Relaxed structures: C7BrF4N

Hydrostatic pressure was applied to C7BrF4N. The atoms and the lattice relaxed at each pressure.

C7BrF4N (Pna21), relaxed in HSE06+D3 (VASP):
{"group": "Pna2_1", "cell": {"a": 14.985, "b": 8.26, "c": 6.131}, "sites": [["Br", "4a", 0.1065, 0.6033, 0.1663], ["C", "4a", 0.081, 0.2732, 0.0575], ["C", "4a", 0.0911, 0.137, 0.9296], ["C", "4a", 0.1141, 0.4218, 0.9888], ["C", "4a", 0.133, 0.1461, 0.727], ["C", "4a", 0.1407, 0.0076, 0.5919], ["C", "4a", 0.1562, 0.4315, 0.7876], ["C", "4a", 0.1656, 0.2956, 0.6589], ["F", "4a", 0.0393, 0.26, 0.2484], ["F", "4a", 0.0608, 0.9954, 0.0006], ["F", "4a", 0.1893, 0.5712, 0.7171], ["F", "4a", 0.2074, 0.308, 0.4684], ["N", "4a", 0.1457, 0.8962, 0.4791]]}

C7BrF4N (Pna21), relaxed in rVV10 (our DFT code):
{"group": "Pna2_1", "cell": {"a": 14.344, "b": 8.2, "c": 6.069}, "sites": [["Br", "4a", 0.107, 0.6116, 0.1756], ["C", "4a", 0.0793, 0.2751, 0.062], ["C", "4a", 0.0907, 0.1365, 0.9325], ["C", "4a", 0.1127, 0.4264, 0.9909], ["C", "4a", 0.1335, 0.146, 0.7243], ["C", "4a", 0.1413, 0.0058, 0.5881], ["C", "4a", 0.1557, 0.4368, 0.7846], ["C", "4a", 0.1661, 0.299, 0.6537], ["F", "4a", 0.0357, 0.261, 0.2584], ["F", "4a", 0.061, 0.991, 0.0076], ["F", "4a", 0.1899, 0.5799, 0.7115], ["F", "4a", 0.21, 0.3124, 0.4583], ["N", "4a", 0.1459, 0.892, 0.4739]]}

C7BrF4N (Pna21), relaxed in r2SCAN+D3(BJ) (our DFT code):
{"group": "Pna2_1", "cell": {"a": 14.448, "b": 8.228, "c": 6.07}, "sites": [["Br", "4a", 0.1068, 0.6055, 0.1721], ["C", "4a", 0.08, 0.2733, 0.061], ["C", "4a", 0.0906, 0.1364, 0.9312], ["C", "4a", 0.1135, 0.423, 0.9906], ["C", "4a", 0.1331, 0.1464, 0.7247], ["C", "4a", 0.1411, 0.0076, 0.589], ["C", "4a", 0.1563, 0.4339, 0.7857], ["C", "4a", 0.166, 0.2976, 0.655], ["F", "4a", 0.0377, 0.2593, 0.2545], ["F", "4a", 0.0608, 0.9939, 0.0039], ["F", "4a", 0.1901, 0.5742, 0.7149], ["F", "4a", 0.2089, 0.3107, 0.4627], ["N", "4a", 0.1458, 0.8949, 0.476]]}

C7BrF4N (Pna21), relaxed in r2SCAN+D3(BJ)+SOC (our DFT code):
{"group": "Pna2_1", "cell": {"a": 14.459, "b": 8.235, "c": 6.062}, "sites": [["Br", "4a", 0.1069, 0.6042, 0.172], ["C", "4a", 0.08, 0.2722, 0.0612], ["C", "4a", 0.0906, 0.1354, 0.9314], ["C", "4a", 0.1136, 0.4217, 0.9905], ["C", "4a", 0.1331, 0.1451, 0.7247], ["C", "4a", 0.1411, 0.0063, 0.5891], ["C", "4a", 0.1565, 0.4324, 0.7855], ["C", "4a", 0.1661, 0.296, 0.6548], ["F", "4a", 0.0377, 0.2585, 0.2549], ["F", "4a", 0.0606, 0.9931, 0.0043], ["F", "4a", 0.1904, 0.5724, 0.7145], ["F", "4a", 0.209, 0.3089, 0.4622], ["N", "4a", 0.1458, 0.8936, 0.4762]]}

C7BrF4N (Pna21), relaxed in LDA (CP2K):
{"group": "Pna2_1", "cell": {"a": 13.84, "b": 8.054, "c": 5.957}, "sites": [["Br", "4a", 0.1085, 0.6128, 0.1798], ["C", "4a", 0.0784, 0.2741, 0.0657], ["C", "4a", 0.0897, 0.1345, 0.9341], ["C", "4a", 0.1125, 0.4267, 0.9926], ["C", "4a", 0.1327, 0.1449, 0.7228], ["C", "4a", 0.1407, 0.0042, 0.5855], ["C", "4a", 0.1558, 0.4382, 0.7833], ["C", "4a", 0.1658, 0.2993, 0.6503], ["F", "4a", 0.0351, 0.2599, 0.264], ["F", "4a", 0.0602, 0.9883, 0.0102], ["F", "4a", 0.1904, 0.582, 0.7103], ["F", "4a", 0.2098, 0.3127, 0.4534], ["N", "4a", 0.1453, 0.8887, 0.4692]]}

C7BrF4N (Pna21), at 1 GPa, relaxed in HSE06+D3 (VASP):
{"group": "Pna2_1", "cell": {"a": 14.256, "b": 8.138, "c": 6.037}, "sites": [["Br", "4a", 0.1055, 0.6108, 0.172], ["C", "4a", 0.0797, 0.2762, 0.0613], ["C", "4a", 0.0918, 0.1381, 0.9323], ["C", "4a", 0.1127, 0.4277, 0.9905], ["C", "4a", 0.1345, 0.1486, 0.7255], ["C", "4a", 0.1421, 0.0082, 0.5888], ["C", "4a", 0.156, 0.4387, 0.7853], ["C", "4a", 0.1669, 0.3012, 0.6549], ["F", "4a", 0.0362, 0.262, 0.2555], ["F", "4a", 0.0625, 0.9932, 0.0059], ["F", "4a", 0.1896, 0.5812, 0.7132], ["F", "4a", 0.2104, 0.3148, 0.4613], ["N", "4a", 0.146, 0.8947, 0.4747]]}

C7BrF4N (Pna21), at 1 GPa, relaxed in rVV10 (our DFT code):
{"group": "Pna2_1", "cell": {"a": 13.788, "b": 8.117, "c": 6.02}, "sites": [["Br", "4a", 0.1059, 0.6167, 0.1797], ["C", "4a", 0.0787, 0.277, 0.0647], ["C", "4a", 0.0919, 0.1377, 0.9341], ["C", "4a", 0.1113, 0.4309, 0.9924], ["C", "4a", 0.1347, 0.1492, 0.7228], ["C", "4a", 0.1426, 0.008, 0.5854], ["C", "4a", 0.1547, 0.4431, 0.7833], ["C", "4a", 0.1665, 0.3047, 0.6509], ["F", "4a", 0.034, 0.2613, 0.2632], ["F", "4a", 0.0639, 0.9893, 0.0105], ["F", "4a", 0.1888, 0.5887, 0.7096], ["F", "4a", 0.2119, 0.32, 0.4538], ["N", "4a", 0.1462, 0.8928, 0.4707]]}

C7BrF4N (Pna21), at 1 GPa, relaxed in r2SCAN+D3(BJ) (our DFT code):
{"group": "Pna2_1", "cell": {"a": 13.83, "b": 8.128, "c": 6.0}, "sites": [["Br", "4a", 0.1057, 0.6116, 0.1764], ["C", "4a", 0.0789, 0.2755, 0.0643], ["C", "4a", 0.0914, 0.1373, 0.9334], ["C", "4a", 0.1119, 0.4279, 0.9919], ["C", "4a", 0.1342, 0.149, 0.7232], ["C", "4a", 0.1425, 0.0086, 0.5865], ["C", "4a", 0.1553, 0.4404, 0.7836], ["C", "4a", 0.1665, 0.3029, 0.6514], ["F", "4a", 0.0354, 0.2602, 0.2606], ["F", "4a", 0.0632, 0.9918, 0.0084], ["F", "4a", 0.1893, 0.5832, 0.7116], ["F", "4a", 0.2111, 0.3175, 0.4568], ["N", "4a", 0.1466, 0.894, 0.4731]]}

C7BrF4N (Pna21), at 1 GPa, relaxed in r2SCAN+D3(BJ)+SOC (our DFT code):
{"group": "Pna2_1", "cell": {"a": 13.835, "b": 8.139, "c": 5.987}, "sites": [["Br", "4a", 0.1057, 0.6101, 0.1762], ["C", "4a", 0.0788, 0.2744, 0.0645], ["C", "4a", 0.0913, 0.1362, 0.9339], ["C", "4a", 0.1119, 0.4264, 0.9917], ["C", "4a", 0.1343, 0.1474, 0.7233], ["C", "4a", 0.1425, 0.0069, 0.5868], ["C", "4a", 0.1554, 0.4384, 0.783], ["C", "4a", 0.1666, 0.3009, 0.6509], ["F", "4a", 0.0351, 0.2596, 0.2612], ["F", "4a", 0.063, 0.991, 0.0095], ["F", "4a", 0.1896, 0.5809, 0.7106], ["F", "4a", 0.2112, 0.315, 0.4559], ["N", "4a", 0.1465, 0.8922, 0.4737]]}

C7BrF4N (Pna21), at 1 GPa, relaxed in LDA (CP2K):
{"group": "Pna2_1", "cell": {"a": 13.336, "b": 7.992, "c": 5.905}, "sites": [["Br", "4a", 0.1074, 0.618, 0.1832], ["C", "4a", 0.0773, 0.2769, 0.0679], ["C", "4a", 0.0905, 0.1367, 0.9355], ["C", "4a", 0.1109, 0.4314, 0.9938], ["C", "4a", 0.1339, 0.1489, 0.7214], ["C", "4a", 0.1422, 0.0072, 0.5836], ["C", "4a", 0.1549, 0.4445, 0.782], ["C", "4a", 0.1662, 0.3053, 0.6475], ["F", "4a", 0.0325, 0.2613, 0.2681], ["F", "4a", 0.0627, 0.9881, 0.013], ["F", "4a", 0.1897, 0.5901, 0.7087], ["F", "4a", 0.2119, 0.3206, 0.4491], ["N", "4a", 0.1464, 0.8901, 0.4676]]}

C7BrF4N (Pna21), at 2 GPa, relaxed in HSE06+D3 (VASP):
{"group": "Pna2_1", "cell": {"a": 13.78, "b": 8.065, "c": 5.985}, "sites": [["Br", "4a", 0.1048, 0.6134, 0.1756], ["C", "4a", 0.0792, 0.276, 0.064], ["C", "4a", 0.0927, 0.137, 0.934], ["C", "4a", 0.1117, 0.4295, 0.9918], ["C", "4a", 0.1355, 0.149, 0.7243], ["C", "4a", 0.143, 0.0076, 0.5864], ["C", "4a", 0.1553, 0.4418, 0.7838], ["C", "4a", 0.1674, 0.3036, 0.6523], ["F", "4a", 0.0348, 0.2607, 0.2603], ["F", "4a", 0.0647, 0.9899, 0.0091], ["F", "4a", 0.1887, 0.5864, 0.7108], ["F", "4a", 0.2122, 0.3185, 0.457], ["N", "4a", 0.146, 0.8929, 0.4718]]}

C7BrF4N (Pna21), at 2 GPa, relaxed in rVV10 (our DFT code):
{"group": "Pna2_1", "cell": {"a": 13.442, "b": 8.078, "c": 5.958}, "sites": [["Br", "4a", 0.1056, 0.6178, 0.1821], ["C", "4a", 0.078, 0.2768, 0.0671], ["C", "4a", 0.0924, 0.1368, 0.936], ["C", "4a", 0.1105, 0.4315, 0.993], ["C", "4a", 0.1355, 0.1488, 0.722], ["C", "4a", 0.1432, 0.0067, 0.5841], ["C", "4a", 0.1545, 0.4442, 0.7814], ["C", "4a", 0.167, 0.3052, 0.6481], ["F", "4a", 0.0323, 0.2608, 0.2676], ["F", "4a", 0.0654, 0.9873, 0.0145], ["F", "4a", 0.1889, 0.5906, 0.7065], ["F", "4a", 0.2136, 0.3209, 0.4492], ["N", "4a", 0.1461, 0.8902, 0.4696]]}

C7BrF4N (Pna21), at 2 GPa, relaxed in r2SCAN+D3(BJ) (our DFT code):
{"group": "Pna2_1", "cell": {"a": 13.46, "b": 8.084, "c": 5.924}, "sites": [["Br", "4a", 0.1054, 0.6123, 0.1787], ["C", "4a", 0.0781, 0.2748, 0.0669], ["C", "4a", 0.0918, 0.1356, 0.936], ["C", "4a", 0.1111, 0.428, 0.9923], ["C", "4a", 0.1351, 0.1472, 0.7225], ["C", "4a", 0.1432, 0.0056, 0.5856], ["C", "4a", 0.1552, 0.4403, 0.781], ["C", "4a", 0.1672, 0.302, 0.6481], ["F", "4a", 0.0333, 0.2598, 0.2657], ["F", "4a", 0.0645, 0.9889, 0.0135], ["F", "4a", 0.1898, 0.5839, 0.7073], ["F", "4a", 0.2129, 0.3165, 0.451], ["N", "4a", 0.1465, 0.8895, 0.4726]]}

C7BrF4N (Pna21), at 2 GPa, relaxed in r2SCAN+D3(BJ)+SOC (our DFT code):
{"group": "Pna2_1", "cell": {"a": 13.454, "b": 8.082, "c": 5.928}, "sites": [["Br", "4a", 0.1053, 0.6121, 0.1789], ["C", "4a", 0.0782, 0.2745, 0.0669], ["C", "4a", 0.0919, 0.1353, 0.9358], ["C", "4a", 0.1111, 0.4278, 0.9924], ["C", "4a", 0.1352, 0.1472, 0.7225], ["C", "4a", 0.1432, 0.0056, 0.5854], ["C", "4a", 0.1551, 0.4403, 0.7812], ["C", "4a", 0.1672, 0.302, 0.6482], ["F", "4a", 0.0334, 0.2593, 0.2656], ["F", "4a", 0.0646, 0.9885, 0.0132], ["F", "4a", 0.1896, 0.5841, 0.7077], ["F", "4a", 0.2129, 0.3168, 0.4512], ["N", "4a", 0.1464, 0.8896, 0.4723]]}

C7BrF4N (Pna21), at 2 GPa, relaxed in LDA (CP2K):
{"group": "Pna2_1", "cell": {"a": 13.019, "b": 7.964, "c": 5.852}, "sites": [["Br", "4a", 0.1068, 0.6175, 0.1843], ["C", "4a", 0.0769, 0.2753, 0.07], ["C", "4a", 0.0915, 0.1344, 0.9378], ["C", "4a", 0.1101, 0.4305, 0.9937], ["C", "4a", 0.1349, 0.1468, 0.7211], ["C", "4a", 0.1429, 0.0042, 0.5831], ["C", "4a", 0.1547, 0.4436, 0.7797], ["C", "4a", 0.1669, 0.3038, 0.6449], ["F", "4a", 0.0311, 0.26, 0.2719], ["F", "4a", 0.0651, 0.9849, 0.0178], ["F", "4a", 0.1898, 0.5898, 0.7049], ["F", "4a", 0.2137, 0.3191, 0.4447], ["N", "4a", 0.1462, 0.886, 0.4674]]}

C7BrF4N (Pna21), at 3 GPa, relaxed in HSE06+D3 (VASP):
{"group": "Pna2_1", "cell": {"a": 13.435, "b": 8.011, "c": 5.941}, "sites": [["Br", "4a", 0.1046, 0.6155, 0.1781], ["C", "4a", 0.0788, 0.2762, 0.0661], ["C", "4a", 0.0932, 0.1365, 0.9355], ["C", "4a", 0.1109, 0.4311, 0.9926], ["C", "4a", 0.1362, 0.1493, 0.7235], ["C", "4a", 0.1436, 0.0071, 0.5851], ["C", "4a", 0.1548, 0.4441, 0.7824], ["C", "4a", 0.1676, 0.3053, 0.65], ["F", "4a", 0.0336, 0.2603, 0.2642], ["F", "4a", 0.0662, 0.9878, 0.012], ["F", "4a", 0.1883, 0.59, 0.7086], ["F", "4a", 0.2133, 0.321, 0.4531], ["N", "4a", 0.1463, 0.8914, 0.4701]]}

C7BrF4N (Pna21), at 3 GPa, relaxed in rVV10 (our DFT code):
{"group": "Pna2_1", "cell": {"a": 13.182, "b": 8.042, "c": 5.911}, "sites": [["Br", "4a", 0.1054, 0.6188, 0.1845], ["C", "4a", 0.0777, 0.2766, 0.069], ["C", "4a", 0.0931, 0.1362, 0.9374], ["C", "4a", 0.11, 0.4323, 0.9939], ["C", "4a", 0.1362, 0.149, 0.7212], ["C", "4a", 0.1435, 0.0063, 0.5825], ["C", "4a", 0.1543, 0.4455, 0.7803], ["C", "4a", 0.1675, 0.3063, 0.646], ["F", "4a", 0.0311, 0.2603, 0.271], ["F", "4a", 0.0669, 0.9856, 0.017], ["F", "4a", 0.189, 0.5928, 0.7049], ["F", "4a", 0.2149, 0.3226, 0.4458], ["N", "4a", 0.1457, 0.889, 0.4678]]}

C7BrF4N (Pna21), at 3 GPa, relaxed in r2SCAN+D3(BJ) (our DFT code):
{"group": "Pna2_1", "cell": {"a": 13.171, "b": 8.029, "c": 5.89}, "sites": [["Br", "4a", 0.1051, 0.6152, 0.1815], ["C", "4a", 0.0778, 0.2757, 0.0686], ["C", "4a", 0.0925, 0.136, 0.9368], ["C", "4a", 0.1104, 0.4304, 0.9934], ["C", "4a", 0.1357, 0.149, 0.7214], ["C", "4a", 0.1436, 0.0067, 0.5836], ["C", "4a", 0.1547, 0.4438, 0.7804], ["C", "4a", 0.1674, 0.3052, 0.6463], ["F", "4a", 0.0323, 0.2598, 0.2687], ["F", "4a", 0.0662, 0.9877, 0.015], ["F", "4a", 0.1894, 0.5889, 0.7068], ["F", "4a", 0.2141, 0.3208, 0.4483], ["N", "4a", 0.1462, 0.8896, 0.4703]]}

C7BrF4N (Pna21), at 3 GPa, relaxed in r2SCAN+D3(BJ)+SOC (our DFT code):
{"group": "Pna2_1", "cell": {"a": 13.171, "b": 8.03, "c": 5.89}, "sites": [["Br", "4a", 0.1051, 0.6154, 0.1813], ["C", "4a", 0.0777, 0.2759, 0.0685], ["C", "4a", 0.0924, 0.1362, 0.9368], ["C", "4a", 0.1104, 0.4305, 0.9932], ["C", "4a", 0.1356, 0.149, 0.7215], ["C", "4a", 0.1436, 0.0067, 0.5839], ["C", "4a", 0.1547, 0.4439, 0.7803], ["C", "4a", 0.1674, 0.3052, 0.6463], ["F", "4a", 0.0322, 0.2601, 0.2686], ["F", "4a", 0.0662, 0.9879, 0.0152], ["F", "4a", 0.1895, 0.5889, 0.7065], ["F", "4a", 0.2141, 0.3207, 0.4482], ["N", "4a", 0.1462, 0.8896, 0.4708]]}

C7BrF4N (Pna21), at 3 GPa, relaxed in LDA (CP2K):
{"group": "Pna2_1", "cell": {"a": 12.771, "b": 7.925, "c": 5.816}, "sites": [["Br", "4a", 0.1067, 0.6202, 0.1865], ["C", "4a", 0.0764, 0.2768, 0.0715], ["C", "4a", 0.0919, 0.1355, 0.9386], ["C", "4a", 0.1093, 0.4329, 0.9944], ["C", "4a", 0.1354, 0.1489, 0.7201], ["C", "4a", 0.1434, 0.0057, 0.5819], ["C", "4a", 0.1542, 0.4469, 0.7788], ["C", "4a", 0.1671, 0.3069, 0.643], ["F", "4a", 0.0299, 0.2606, 0.2748], ["F", "4a", 0.0666, 0.9847, 0.0193], ["F", "4a", 0.1894, 0.5943, 0.7038], ["F", "4a", 0.2149, 0.3229, 0.4421], ["N", "4a", 0.1464, 0.8864, 0.4664]]}

C7BrF4N (Pna21), at 4 GPa, relaxed in HSE06+D3 (VASP):
{"group": "Pna2_1", "cell": {"a": 13.181, "b": 7.978, "c": 5.893}, "sites": [["Br", "4a", 0.1045, 0.6168, 0.1803], ["C", "4a", 0.0783, 0.2766, 0.0679], ["C", "4a", 0.0935, 0.1364, 0.9368], ["C", "4a", 0.1103, 0.4321, 0.9931], ["C", "4a", 0.1366, 0.1496, 0.7228], ["C", "4a", 0.1439, 0.0066, 0.5839], ["C", "4a", 0.1546, 0.4454, 0.781], ["C", "4a", 0.168, 0.3062, 0.6479], ["F", "4a", 0.0324, 0.2605, 0.2678], ["F", "4a", 0.0673, 0.9867, 0.0147], ["F", "4a", 0.1886, 0.5919, 0.7064], ["F", "4a", 0.2146, 0.3221, 0.4496], ["N", "4a", 0.146, 0.8899, 0.469]]}

C7BrF4N (Pna21), at 4 GPa, relaxed in rVV10 (our DFT code):
{"group": "Pna2_1", "cell": {"a": 12.969, "b": 8.013, "c": 5.872}, "sites": [["Br", "4a", 0.1054, 0.62, 0.1861], ["C", "4a", 0.0773, 0.2772, 0.0703], ["C", "4a", 0.0933, 0.1364, 0.9383], ["C", "4a", 0.1094, 0.4334, 0.9943], ["C", "4a", 0.1365, 0.1495, 0.7204], ["C", "4a", 0.1439, 0.0061, 0.5819], ["C", "4a", 0.1541, 0.4468, 0.7791], ["C", "4a", 0.1677, 0.3073, 0.6441], ["F", "4a", 0.0299, 0.2606, 0.2737], ["F", "4a", 0.0679, 0.9849, 0.0191], ["F", "4a", 0.1893, 0.5947, 0.7033], ["F", "4a", 0.2161, 0.324, 0.4428], ["N", "4a", 0.1459, 0.8877, 0.4679]]}

C7BrF4N (Pna21), at 4 GPa, relaxed in r2SCAN+D3(BJ) (our DFT code):
{"group": "Pna2_1", "cell": {"a": 12.949, "b": 7.993, "c": 5.852}, "sites": [["Br", "4a", 0.1051, 0.6168, 0.1834], ["C", "4a", 0.0773, 0.2763, 0.0701], ["C", "4a", 0.0928, 0.1361, 0.9377], ["C", "4a", 0.1099, 0.4317, 0.994], ["C", "4a", 0.1361, 0.1496, 0.7206], ["C", "4a", 0.1439, 0.0066, 0.5826], ["C", "4a", 0.1545, 0.4456, 0.7794], ["C", "4a", 0.1677, 0.3066, 0.6445], ["F", "4a", 0.0311, 0.26, 0.2714], ["F", "4a", 0.0673, 0.9867, 0.0169], ["F", "4a", 0.1896, 0.5914, 0.7054], ["F", "4a", 0.2153, 0.3227, 0.4454], ["N", "4a", 0.1461, 0.8885, 0.4698]]}

C7BrF4N (Pna21), at 4 GPa, relaxed in r2SCAN+D3(BJ)+SOC (our DFT code):
{"group": "Pna2_1", "cell": {"a": 12.948, "b": 7.995, "c": 5.85}, "sites": [["Br", "4a", 0.1051, 0.6166, 0.1833], ["C", "4a", 0.0773, 0.2761, 0.0701], ["C", "4a", 0.0928, 0.1359, 0.9378], ["C", "4a", 0.1099, 0.4315, 0.9939], ["C", "4a", 0.1361, 0.1494, 0.7206], ["C", "4a", 0.1439, 0.0064, 0.5827], ["C", "4a", 0.1545, 0.4452, 0.7793], ["C", "4a", 0.1677, 0.3063, 0.6444], ["F", "4a", 0.0311, 0.26, 0.2715], ["F", "4a", 0.0674, 0.9866, 0.0172], ["F", "4a", 0.1897, 0.591, 0.7052], ["F", "4a", 0.2153, 0.3222, 0.4452], ["N", "4a", 0.1461, 0.8882, 0.47]]}

C7BrF4N (Pna21), at 4 GPa, relaxed in LDA (CP2K):
{"group": "Pna2_1", "cell": {"a": 12.58, "b": 7.9, "c": 5.781}, "sites": [["Br", "4a", 0.1066, 0.6211, 0.1879], ["C", "4a", 0.0761, 0.277, 0.0729], ["C", "4a", 0.0922, 0.1354, 0.9396], ["C", "4a", 0.1088, 0.4336, 0.9948], ["C", "4a", 0.1357, 0.1491, 0.7195], ["C", "4a", 0.1437, 0.0053, 0.5811], ["C", "4a", 0.1539, 0.4479, 0.7777], ["C", "4a", 0.1672, 0.3077, 0.6413], ["F", "4a", 0.0289, 0.2607, 0.2774], ["F", "4a", 0.0675, 0.9838, 0.0212], ["F", "4a", 0.1896, 0.5957, 0.7024], ["F", "4a", 0.2159, 0.324, 0.4394], ["N", "4a", 0.1464, 0.8852, 0.4659]]}
